Relaxed structures: Ti4HfCN4

Biaxial strain was applied to Ti4HfCN4 in the (0001) plane. Positive strain is tensile. The atoms and the rest of the lattice relaxed, so that the only stress is the imposed one.

Ti4HfCN4 (R3m), relaxed in PBEsol (VASP):
{"group": "R3m", "cell": {"a": 3.038, "c": 37.038}, "sites": [["C", "3a", 0, 0, 0.5015], ["Hf", "3a", 0, 0, 0.3995], ["N", "3a", 0, 0, 0.1015], ["N", "3a", 0, 0, 0.2986], ["N", "3a", 0, 0, 0.6972], ["N", "3a", 0, 0, 0.9011], ["Ti", "3a", 0, 0, 0.2007], ["Ti", "3a", 0, 0, 0.5999], ["Ti", "3a", 0, 0, 0.8025], ["Ti", "3a", 0, 0, 0.9974]]}

Ti4HfCN4 (R3m), relaxed in r2SCAN+SOC (VASP):
{"group": "R3m", "cell": {"a": 3.062, "c": 37.305}, "sites": [["C", "3a", 0, 0, 0.5014], ["Hf", "3a", 0, 0, 0.3995], ["N", "3a", 0, 0, 0.1009], ["N", "3a", 0, 0, 0.2987], ["N", "3a", 0, 0, 0.6977], ["N", "3a", 0, 0, 0.9013], ["Ti", "3a", 0, 0, 0.2005], ["Ti", "3a", 0, 0, 0.6], ["Ti", "3a", 0, 0, 0.8027], ["Ti", "3a", 0, 0, 0.9974]]}

Ti4HfCN4 (R3m), -0.75% biaxial strain in the (0001) plane, relaxed in PBEsol (VASP):
{"group": "R3m", "cell": {"a": 3.015, "c": 37.237}, "sites": [["C", "3a", 0, 0, 0.4985], ["Hf", "3a", 0, 0, 0.6005], ["N", "3a", 0, 0, 0.0989], ["N", "3a", 0, 0, 0.3029], ["N", "3a", 0, 0, 0.7014], ["N", "3a", 0, 0, 0.8983], ["Ti", "3a", 0, 0, 0.0025], ["Ti", "3a", 0, 0, 0.1975], ["Ti", "3a", 0, 0, 0.4001], ["Ti", "3a", 0, 0, 0.7993]]}

Ti4HfCN4 (R3m), -1.5% biaxial strain in the (0001) plane, relaxed in PBEsol (VASP):
{"group": "R3m", "cell": {"a": 2.992, "c": 37.438}, "sites": [["C", "3a", 0, 0, 0.5015], ["Hf", "3a", 0, 0, 0.3996], ["N", "3a", 0, 0, 0.1019], ["N", "3a", 0, 0, 0.2986], ["N", "3a", 0, 0, 0.6969], ["N", "3a", 0, 0, 0.901], ["Ti", "3a", 0, 0, 0.2007], ["Ti", "3a", 0, 0, 0.5998], ["Ti", "3a", 0, 0, 0.8025], ["Ti", "3a", 0, 0, 0.9975]]}

Ti4HfCN4 (R3m), -2.25% biaxial strain in the (0001) plane, relaxed in PBEsol (VASP):
{"group": "R3m", "cell": {"a": 2.969, "c": 37.639}, "sites": [["C", "3a", 0, 0, 0.4984], ["Hf", "3a", 0, 0, 0.6004], ["N", "3a", 0, 0, 0.0991], ["N", "3a", 0, 0, 0.3032], ["N", "3a", 0, 0, 0.7015], ["N", "3a", 0, 0, 0.8979], ["Ti", "3a", 0, 0, 0.0025], ["Ti", "3a", 0, 0, 0.1975], ["Ti", "3a", 0, 0, 0.4003], ["Ti", "3a", 0, 0, 0.7992]]}

Ti4HfCN4 (R3m), -2.25% biaxial strain in the (0001) plane, relaxed in r2SCAN+SOC (VASP):
{"group": "R3m", "cell": {"a": 2.993, "c": 37.874}, "sites": [["C", "3a", 0, 0, 0.4985], ["Hf", "3a", 0, 0, 0.6004], ["N", "3a", 0, 0, 0.0989], ["N", "3a", 0, 0, 0.3028], ["N", "3a", 0, 0, 0.7014], ["N", "3a", 0, 0, 0.8984], ["Ti", "3a", 0, 0, 0.0024], ["Ti", "3a", 0, 0, 0.1974], ["Ti", "3a", 0, 0, 0.4002], ["Ti", "3a", 0, 0, 0.7995]]}

Ti4HfCN4 (R3m), -2.25% biaxial strain in the (0001) plane, other dimensions held, relaxed in PBEsol (VASP):
{"group": "R3m", "cell": {"a": 2.969, "c": 37.038}, "sites": [["C", "3a", 0, 0, 0.4984], ["Hf", "3a", 0, 0, 0.6004], ["N", "3a", 0, 0, 0.099], ["N", "3a", 0, 0, 0.3032], ["N", "3a", 0, 0, 0.7015], ["N", "3a", 0, 0, 0.8979], ["Ti", "3a", 0, 0, 0.0026], ["Ti", "3a", 0, 0, 0.1975], ["Ti", "3a", 0, 0, 0.4002], ["Ti", "3a", 0, 0, 0.7992]]}
